Tetragonal WMoAgAl5 from first principles

WMoAgAl5 was modelled from WMoCuAl5 (P4/mmm; itself made from Mo2CuAl5 by substitution) by replacing Cu by Ag.

How was it computed?
The geometry is from PBEsol (our DFT code, 420 eV cutoff) under symmetry constraints. Values from the machine-learned potential PET-OMat-S and PBE (VASP) follow a separate relaxation.

Computing times, on virtual CPUs of a shared Intel Xeon (Granite Rapids) server
Method | k-points | One run
PBEsol (our DFT code) | 10×10×5 | 48 s on 1 CPU
PBE (VASP) | 10×10×5 | not given
r2SCAN (our DFT code) | 10×10×5 | 38 s on 1 CPU
PET-OMat-S | n/a | under 1 s on 1 CPU
One run is the wall time to compute the 8-atom cell from scratch, at fixed geometry with those k-points, plus any analysis of its bands, orbitals and charges, which differs between methods.

The density of states is a broadened average over interpolated bands, and can be 20% or more from the value at the Fermi level itself. The orbitals' densities at the program's own Fermi level add up to more than the PBEsol density of states. Two such values in three are over 10% too low, and some by half.

Where are the atoms?
Tetragonal, P4/mmm (No. 123), with a = 3.842 Å, c = 8.223 Å
Al 4i (0, 1/2, 0.257), 1c (1/2, 1/2, 0)
Ag 1b (0, 0, 1/2)
Mo 1d (1/2, 1/2, 1/2)
W 1a (0, 0, 0)

What does the calculation predict?
Formation energy (eV/atom): PBEsol gives −0.086, PET-OMat-S gives −0.069, PBE gives −0.080
Volume per atom (Å³): PBEsol gives 15.17, PET-OMat-S gives 15.61, PBE gives 15.57
Bulk modulus (GPa): PBEsol gives 155, PET-OMat-S gives 144
Density of states at E_F (states/eV per atom): PBEsol gives 0.16, PBE gives 0.17
Shear modulus (GPa): PBEsol gives 95, PET-OMat-S gives 87
Debye temperature from elasticity (K): PBEsol gives 486, PET-OMat-S gives 467
Highest phonon at Γ (cm⁻¹): PBEsol gives 357, PET-OMat-S gives 342

It has no band gap in PBEsol, and the states at the Fermi level are mainly Mo d, W d and Al p. The force field EAM disagrees on the shear modulus, giving 26 GPa.

What is known of its stability?
At 0 K, PBEsol finds no imaginary vibration in a supercell of 144 atoms.